Relaxed structures: PbSn3Se8

In PbSn3Se8, every Sn atom was replaced by Ge or Hf. Each began in the structure of PbSn3Se8, and the atoms and the lattice relaxed within its symmetry.

PbGe3Se8 (Cmmm), held on the lattice of PbSn3Se8, relaxed in PBEsol (VASP):
{"group": "Cmmm", "cell": {"a": 9.087, "b": 9.172, "c": 8.112}, "sites": [["Ge", "2c", 0, 0.5, 0.5], ["Ge", "4k", 0, 0, 0.2575], ["Pb", "2b", 0, 0.5, 0], ["Se", "4i", 0, 0.1746, 0], ["Se", "4j", 0, 0.1892, 0.5], ["Se", "8o", 0.2006, 0.5, 0.2742]]}
